Relaxed structures: SnS2

In SnS2, a fraction x of the Sn atoms was replaced by Pt. Every composition used one cell of 12 atoms with 4 of these sites, and the atoms and the lattice relaxed.

SnS2 (P-3m1), relaxed in r2SCAN+D3(BJ) (our DFT code):
{"group": "P-3m1", "cell": {"a": 3.659, "c": 5.954}, "sites": [["S", "2d", "1/3", "2/3", 0.2455], ["Sn", "1a", 0, 0, 0]]}

SnS2 (P-3m1), relaxed in r2SCAN+D3(BJ)-ATM+SOC (our DFT code):
{"group": "P-3m1", "cell": {"a": 3.662, "c": 6.004}, "sites": [["S", "2d", "1/3", "2/3", 0.2435], ["Sn", "1a", 0, 0, 0]]}

Sn3PtS8 (P-3m1), relaxed in r2SCAN+D3(BJ) (our DFT code):
{"group": "P-3m1", "cell": {"a": 7.259, "c": 5.746}, "sites": [["Pt", "1a", 0, 0, 0], ["S", "2d", "1/3", "2/3", 0.2605], ["S", "6i", 0.1568, 0.3137, 0.7615], ["Sn", "3e", 0, 0.5, 0]]}

Sn3PtS8 (P-3m1), relaxed in rVV10 (our DFT code):
{"group": "P-3m1", "cell": {"a": 7.426, "c": 5.621}, "sites": [["Pt", "1a", 0, 0, 0], ["S", "2d", "1/3", "2/3", 0.7279], ["S", "6i", 0.1564, 0.3129, 0.2474], ["Sn", "3e", 0, 0.5, 0]]}

Sn3PtS8 (P-3m1), relaxed in r2SCAN+D3(BJ)-ATM+SOC (our DFT code):
{"group": "P-3m1", "cell": {"a": 7.263, "c": 5.807}, "sites": [["Pt", "1a", 0, 0, 0], ["S", "2d", "1/3", "2/3", 0.7426], ["S", "6i", 0.1567, 0.3135, 0.2362], ["Sn", "3e", 0, 0.5, 0]]}

Sn3PtS8 (P-3m1), relaxed in HSE06+D3 (VASP):
{"group": "P-3m1", "cell": {"a": 7.227, "c": 5.874}, "sites": [["Pt", "1a", 0, 0, 0], ["S", "2d", "1/3", "2/3", 0.7482], ["S", "6i", 0.1566, 0.3131, 0.2317], ["Sn", "3e", 0, 0.5, 0]]}

SnPtS4 (P2/m), relaxed in r2SCAN+D3(BJ) (our DFT code):
{"group": "P2/m", "cell": {"a": 5.565, "b": 3.609, "c": 6.22, "beta": 90.83}, "sites": [["Pt", "1a", 0, 0, 0], ["S", "2m", 0.2517, 0, 0.3163], ["S", "2n", 0.2312, 0.5, 0.8551], ["Sn", "1f", 0, 0.5, 0.5]]}

SnPtS4 (P2/m), relaxed in rVV10 (our DFT code):
{"group": "P2/m", "cell": {"a": 5.442, "b": 3.69, "c": 6.365, "beta": 90.89}, "sites": [["Pt", "1a", 0, 0, 0], ["S", "2m", 0.2616, 0, 0.3156], ["S", "2n", 0.2394, 0.5, 0.8557], ["Sn", "1f", 0, 0.5, 0.5]]}

SnPtS4 (P2/m), relaxed in r2SCAN+D3(BJ)-ATM+SOC (our DFT code):
{"group": "P2/m", "cell": {"a": 5.644, "b": 3.609, "c": 6.224, "beta": 90.88}, "sites": [["Pt", "1a", 0, 0, 0], ["S", "2m", 0.2482, 0, 0.3163], ["S", "2n", 0.2285, 0.5, 0.8554], ["Sn", "1f", 0, 0.5, 0.5]]}

SnPtS4 (P2/m), relaxed in HSE06+D3 (VASP):
{"group": "P2/m", "cell": {"a": 5.685, "b": 3.591, "c": 6.187, "beta": 90.87}, "sites": [["Pt", "1a", 0, 0, 0], ["S", "2m", 0.2441, 0, 0.3162], ["S", "2n", 0.2245, 0.5, 0.856], ["Sn", "1f", 0, 0.5, 0.5]]}

SnPt3S8 (P-3m1), relaxed in r2SCAN+D3(BJ) (our DFT code):
{"group": "P-3m1", "cell": {"a": 7.146, "c": 5.366}, "sites": [["Pt", "3e", 0, 0.5, 0], ["S", "2d", "1/3", "2/3", 0.2271], ["S", "6i", 0.1764, 0.3529, 0.7566], ["Sn", "1a", 0, 0, 0]]}

SnPt3S8 (P-3m1), relaxed in rVV10 (our DFT code):
{"group": "P-3m1", "cell": {"a": 7.31, "c": 5.24}, "sites": [["Pt", "3e", 0, 0.5, 0], ["S", "2d", "1/3", "2/3", 0.2363], ["S", "6i", 0.1767, 0.3534, 0.7477], ["Sn", "1a", 0, 0, 0]]}

SnPt3S8 (P-3m1), relaxed in r2SCAN+D3(BJ)-ATM+SOC (our DFT code):
{"group": "P-3m1", "cell": {"a": 7.145, "c": 5.473}, "sites": [["Pt", "3e", 0, 0.5, 0], ["S", "2d", "1/3", "2/3", 0.7766], ["S", "6i", 0.1765, 0.353, 0.2392], ["Sn", "1a", 0, 0, 0]]}

SnPt3S8 (P-3m1), relaxed in HSE06+D3 (VASP):
{"group": "P-3m1", "cell": {"a": 7.107, "c": 5.468}, "sites": [["Pt", "3e", 0, 0.5, 0], ["S", "2d", "1/3", "2/3", 0.2204], ["S", "6i", 0.1767, 0.3534, 0.7633], ["Sn", "1a", 0, 0, 0]]}

PtS2 (P-3m1), relaxed in r2SCAN+D3(BJ)-ATM+SOC (our DFT code):
{"group": "P-3m1", "cell": {"a": 3.548, "c": 5.235}, "sites": [["Pt", "1a", 0, 0, 0], ["S", "2d", "1/3", "2/3", 0.7653]]}
